Relaxed structures: TaNbO5

Films of TaNbO5 with (010) faces were cut to different thicknesses. Each has the bulk's composition, and bare surfaces. Indices refer to the conventional cell of the ordered crystal (P21/m). The in-plane lattice was held at the bulk's, and all atoms relaxed.

The (010) surface of TaNbO5 (P21/m), 5.7 Å film, relaxed in PBEsol:
21
Lattice="12.931 -0.0001 0 -0.0353 3.9093 0 0 0 16.8294" pbc="T T F"
O 6.428 0.004 5.836
O 4.566 1.838 6.136
O 8.266 2.063 6.245
Ta 8.162 0.242 6.6
Nb 4.617 3.588 6.556
O 2.739 3.897 6.674
O 10.085 0.031 6.825
O 0.101 0.033 8.415
Nb 1.95 0.159 8.415
O 7.68 0.25 8.415
O 2.122 1.982 8.415
O 11.166 1.972 8.415
O 4.965 3.598 8.415
Ta 11.073 3.882 8.415
O 10.085 0.031 10.004
Ta 8.162 0.242 10.23
O 2.739 3.897 10.156
Nb 4.617 3.588 10.274
O 8.266 2.063 10.585
O 4.566 1.838 10.693
O 6.428 0.004 10.994
